Relaxed structures: Mg2LaCo9

The amount of Fe in Mg2LaCo9 was varied, by putting it in place of one Co atom (6-fold site) in cells of 36 and 12 atoms. In each cell the atoms and the lattice relaxed.

Mg2LaCo9 (R-3m), spin-polarized, relaxed in AM05 (VASP):
{"group": "R-3m", "cell": {"a": 4.843, "c": 23.385}, "sites": [["Co", "3b", 0, 0, 0.5], ["Co", "6c", 0, 0, 0.3362], ["Co", "18h", 0.0075, 0.5037, 0.9143], ["La", "3a", 0, 0, 0], ["Mg", "6c", 0, 0, 0.1441]]}

Fe substituting for Co (6-fold site) in Mg2LaCo9 (R-3m), 3.7% Fe, spin-polarized, relaxed in PBEsol (our DFT code):
{"group": "C2/m", "cell": {"a": 8.415, "b": 14.566, "c": 8.298, "beta": 109.77}, "sites": [["Co", "4h", 0, 0.1667, 0.5], ["Co", "4i", 0.0893, 0.5, 0.2569], ["Co", "4i", 0.1651, 0.5, 0.9919], ["Co", "8j", 0.0892, 0.1669, 0.2572], ["Co", "8j", 0.164, 0.1667, 0.9914], ["Co", "8j", 0.1659, 0.0815, 0.7426], ["Co", "8j", 0.1663, 0.2519, 0.7428], ["Co", "8j", 0.1664, 0.4148, 0.7428], ["Fe", "2d", 0, 0.5, 0.5], ["La", "2a", 0, 0, 0], ["La", "4g", 0, 0.3337, 0], ["Mg", "4i", 0.1435, 0, 0.4321], ["Mg", "8j", 0.1443, 0.3331, 0.4321]]}

Fe substituting for Co (6-fold site) in Mg2LaCo9 (R-3m), 11.1% Fe, spin-polarized, relaxed in PBEsol (our DFT code):
{"group": "R-3m", "cell": {"a": 4.862, "c": 23.448}, "sites": [["Co", "6c", 0, 0, 0.3363], ["Co", "18h", 0.0072, 0.5036, 0.9144], ["Fe", "3b", 0, 0, 0.5], ["La", "3a", 0, 0, 0], ["Mg", "6c", 0, 0, 0.144]]}

Fe substituting for Co (6-fold site) in Mg2LaCo9 (R-3m), 11.1% Fe, spin-polarized, relaxed in AM05 (VASP):
{"group": "R-3m", "cell": {"a": 4.854, "c": 23.415}, "sites": [["Co", "6c", 0, 0, 0.3362], ["Co", "18h", 0.0072, 0.5036, 0.9145], ["Fe", "3b", 0, 0, 0.5], ["La", "3a", 0, 0, 0], ["Mg", "6c", 0, 0, 0.1439]]}
